Relaxed structures: Ga2AsSb

One point defect at a time was put into Ga2AsSb: Sb-on-Ga antisite (next to 3 As and 1 Sb); As vacancy; H interstitial. The perfect cell has 28 atoms. Its lattice was held, and the atoms relaxed.

A neutral Sb-on-Ga antisite (next to 3 As and 1 Sb) in Ga2AsSb (R3m), 28-atom cell, relaxed in PBE (Quantum ESPRESSO):
{"group": "R3", "cell": {"a": 11.197, "c": 20.741}, "sites": [["As", "3a", 0, 0, 0.6247], ["As", "9b", 0.0398, 0.805, 0.2907], ["As", "9b", 0.1201, 0.3973, 0.6251], ["Ga", "3a", 0, 0, 0.5052], ["Ga", "9b", 0.0381, 0.8093, 0.6636], ["Ga", "9b", 0.0478, 0.806, 0.1707], ["Ga", "9b", 0.1395, 0.4232, 0.5063], ["Ga", "9b", 0.1422, 0.4381, 0.9948], ["Sb", "3a", 0, 0, 0.1279], ["Sb", "3a", 0, 0, 0.9881], ["Sb", "9b", 0.0473, 0.8124, 0.7933], ["Sb", "9b", 0.1446, 0.4303, 0.1235]]}

A neutral As vacancy in Ga2AsSb (R3m), 28-atom cell, relaxed in PBE (Quantum ESPRESSO):
{"group": "R3", "cell": {"a": 11.197, "c": 20.741}, "sites": [["As", "9b", 0.043, 0.8078, 0.4293], ["As", "9b", 0.1406, 0.4306, 0.7641], ["Ga", "3a", 0, 0, 0.132], ["Ga", "3a", 0, 0, 0.7676], ["Ga", "9b", 0.0489, 0.8082, 0.7954], ["Ga", "9b", 0.0581, 0.8114, 0.3095], ["Ga", "9b", 0.1414, 0.4216, 0.6437], ["Ga", "9b", 0.1434, 0.4339, 0.1365], ["Sb", "3a", 0, 0, 0.2619], ["Sb", "9b", 0.0527, 0.8112, 0.9272], ["Sb", "9b", 0.1724, 0.4684, 0.2679]]}

A neutral H interstitial in Ga2AsSb (R3m), 28-atom cell, relaxed in PBE (Quantum ESPRESSO):
29
Lattice="-4.2321 6.9137 4.8868 2.1161 -6.9137 6.1085 6.3482 6.9137 1.2217" pbc="T T T"
Ga 6.283 6.803 1.365
Ga 0.001 3.557 2.432
Ga 4.205 3.545 2.479
As 4.197 6.029 2.524
Ga 2.087 -0.113 3.625
Sb 2.087 2.572 3.684
As -0.001 -0.874 4.819
As 4.132 -0.889 4.914
Ga -0.029 6.786 4.898
Ga 4.191 6.841 4.929
Sb -0.065 9.452 4.937
Sb 4.225 9.519 4.889
Sb 2.087 -4.349 6.113
Ga -2.157 3.527 6.118
Ga 2.106 3.591 6.105
Ga 6.327 3.555 6.131
As -2.136 6.008 6.096
As 2.084 6.066 6.135
Ga 0.326 -0.002 7.147
Ga 4.27 -0.095 7.34
Sb 0 2.634 7.328
Sb 4.203 2.591 7.334
H -1.208 -0.481 8.023
As 2.2 -0.874 8.565
Ga 1.939 6.81 8.562
Sb 2.083 9.482 8.583
Ga 4.161 3.446 9.811
Ga -0.025 3.539 9.793
As 3.794 5.892 10.024
